Relaxed structures: MgNi2H3

Films of MgNi2H3 with (110) faces were cut to different thicknesses. Each has the bulk's composition, and bare surfaces. The in-plane lattice was held at the bulk's, and all atoms relaxed.

MgNi2H3 (Cmce), relaxed in PBEsol (VASP):
{"group": "Cmce", "cell": {"a": 4.468, "b": 8.749, "c": 4.626}, "sites": [["H", "4b", 0, 0, 0.5], ["H", "8e", 0.25, 0.212, 0.25], ["Mg", "4a", 0, 0, 0], ["Ni", "8f", 0, 0.185, 0.5483]]}

The (110) surface of MgNi2H3 (Cmce), 4.0 Å film, relaxed in r2SCAN (VASP):
12
Lattice="4.6384 0 0 0 4.9134 0 0 0 16.4612" pbc="T T F"
H 2.319 3.139 6.622
Mg 0 2.92 6.959
Ni 2.319 1.655 7.142
H 1.244 0.407 7.262
H 3.394 0.407 7.262
Ni 2.319 4.17 8.016
Ni 0 0.577 8.445
H 1.075 4.339 9.199
H 3.563 4.339 9.199
Ni 0 3.092 9.32
Mg 2.319 1.827 9.502
H 0 1.607 9.839

The (110) surface of MgNi2H3 (Cmce), 4.0 Å film, relaxed in PBEsol (VASP):
12
Lattice="4.6256 0 0 0 4.9117 0 0 0 16.4612" pbc="T T F"
H 2.313 3.141 6.621
Mg 0 2.913 6.938
Ni 2.313 1.654 7.163
H 1.238 0.397 7.256
H 3.387 0.397 7.256
Ni 2.313 4.162 8.007
Ni 0 0.583 8.454
H 1.075 4.347 9.205
H 3.551 4.347 9.205
Ni 0 3.091 9.298
Mg 2.313 1.831 9.524
H 0 1.603 9.84

The (110) surface of MgNi2H3 (Cmce), 6.0 Å film, relaxed in r2SCAN (VASP):
18
Lattice="4.6384 0 0 0 4.9134 0 0 0 18.4505" pbc="T T F"
H 2.341 3.166 6.548
Ni 2.301 1.645 6.926
H 1.202 0.385 7.156
H 3.41 0.397 7.171
Mg 4.625 2.924 7.269
Ni 2.308 4.206 7.865
Ni 4.632 0.456 8.335
H 0 1.865 9.225
Mg 2.319 1.865 9.225
H 1.159 4.336 9.236
H 3.48 4.307 9.215
Ni 0.006 3.275 10.115
Ni 2.33 4.438 10.586
Mg 0.013 0.806 11.182
H 1.229 3.333 11.28
H 3.436 3.345 11.295
Ni 2.338 2.085 11.525
H 2.297 0.564 11.902

The (110) surface of MgNi2H3 (Cmce), 6.0 Å film, relaxed in PBEsol (VASP):
18
Lattice="4.6256 0 0 0 4.9117 0 0 0 18.4505" pbc="T T F"
H 2.308 3.171 6.554
Ni 2.293 1.64 6.928
H 1.187 0.381 7.141
H 3.403 0.385 7.148
Mg 4.61 2.924 7.266
Ni 2.296 4.213 7.866
Ni 4.611 0.455 8.342
H 0 1.864 9.225
Mg 2.313 1.864 9.225
H 1.154 4.339 9.237
H 3.472 4.302 9.214
Ni 0.015 3.274 10.109
Ni 2.329 4.428 10.585
Mg 0.016 0.805 11.184
H 1.223 3.343 11.303
H 3.439 3.348 11.31
Ni 2.333 2.089 11.522
H 2.318 0.558 11.897

The (110) surface of MgNi2H3 (Cmce), 8.0 Å film, relaxed in r2SCAN (VASP):
24
Lattice="4.6384 0 0 0 4.9134 0 0 0 20.4399" pbc="T T F"
H 2.372 3.185 6.569
Ni 2.28 1.68 7.024
H 1.21 0.403 7.11
H 3.37 0.419 7.14
Mg 4.608 2.996 7.191
Ni 2.289 4.216 7.885
Ni 4.624 0.562 8.253
H 3.487 4.414 9.192
H 1.2 4.481 9.242
H 4.631 1.826 9.329
Mg 2.341 1.919 9.37
Ni 0.054 3.364 9.872
Ni 2.373 4.263 10.568
Mg 0.022 0.795 11.069
H 2.312 0.888 11.11
H 3.52 3.146 11.198
H 1.168 3.214 11.248
Ni 2.305 2.152 12.187
Ni 4.609 3.411 12.555
Mg 2.289 4.631 13.249
H 1.051 2.295 13.3
H 3.529 2.311 13.33
Ni 4.6 1.034 13.416
H 0.053 4.443 13.871

The (110) surface of MgNi2H3 (Cmce), 8.0 Å film, relaxed in PBEsol (VASP):
24
Lattice="4.6256 0 0 0 4.9117 0 0 0 20.4399" pbc="T T F"
H 2.33 3.181 6.57
Ni 2.279 1.67 7.036
H 1.204 0.392 7.092
H 3.364 0.402 7.115
Mg 4.598 2.982 7.194
Ni 2.283 4.212 7.882
Ni 4.61 0.548 8.255
H 3.478 4.406 9.18
H 1.201 4.492 9.235
H 0.004 1.843 9.291
Mg 2.342 1.907 9.383
Ni 0.062 3.367 9.881
Ni 2.375 4.258 10.559
Mg 0.029 0.806 11.057
H 2.317 0.871 11.149
H 3.513 3.133 11.205
H 1.166 3.219 11.26
Ni 2.297 2.165 12.185
Ni 4.596 3.413 12.558
Mg 2.285 4.642 13.246
H 1.052 2.312 13.325
H 3.517 2.321 13.347
Ni 4.591 1.043 13.404
H 0.017 4.444 13.869

The (110) surface of MgNi2H3 (Cmce), 9.9 Å film, relaxed in r2SCAN (VASP):
30
Lattice="4.6384 0 0 0 4.9134 0 0 0 22.4292" pbc="T T F"
H 2.332 3.158 6.558
Ni 2.115 1.668 7.019
H 1.034 0.396 7.116
H 3.219 0.432 7.182
Mg 4.461 2.953 7.217
Ni 2.131 4.195 7.845
Ni 4.479 0.516 8.321
H 3.492 4.157 9.028
H 4.568 1.832 9.322
H 1.184 4.552 9.259
Mg 2.322 1.898 9.359
Ni 0.159 3.345 9.915
Ni 2.476 4.33 10.428
H 3.483 3.105 11.109
Mg 0 0.849 11.215
H 2.319 0.849 11.215
H 1.155 3.506 11.32
Ni 2.163 2.281 12.001
Ni 4.479 3.266 12.514
Mg 2.317 4.713 13.07
H 0.07 4.779 13.107
H 3.454 2.06 13.17
H 1.147 2.454 13.401
Ni 0.16 1.182 14.108
Ni 2.508 2.416 14.584
H 1.419 1.266 15.247
Mg 0.178 3.659 15.213
H 3.604 1.302 15.313
Ni 2.523 0.03 15.41
H 2.307 3.454 15.871

The (110) surface of MgNi2H3 (Cmce), 9.9 Å film, relaxed in PBEsol (VASP):
30
Lattice="4.6256 0 0 0 4.9117 0 0 0 22.4292" pbc="T T F"
H 2.268 3.177 6.544
Ni 2.122 1.675 7.026
H 1.041 0.4 7.093
H 3.228 0.428 7.148
Mg 4.458 2.961 7.209
Ni 2.137 4.21 7.841
Ni 4.48 0.527 8.312
H 3.473 4.188 9.029
H 1.165 4.565 9.241
H 4.569 1.847 9.304
Mg 2.314 1.905 9.363
Ni 0.136 3.361 9.911
Ni 2.446 4.33 10.424
H 3.475 3.12 11.118
Mg 0 0.849 11.215
H 2.313 0.849 11.215
H 1.151 3.489 11.311
Ni 2.18 2.279 12.005
Ni 4.49 3.248 12.518
Mg 2.311 4.704 13.066
H 0.056 4.762 13.125
H 3.461 2.044 13.188
H 1.153 2.421 13.401
Ni 0.146 1.17 14.118
Ni 2.488 2.399 14.588
Mg 0.168 3.648 15.22
H 1.398 1.269 15.281
H 3.585 1.298 15.336
Ni 2.504 0.023 15.403
H 2.357 3.432 15.885
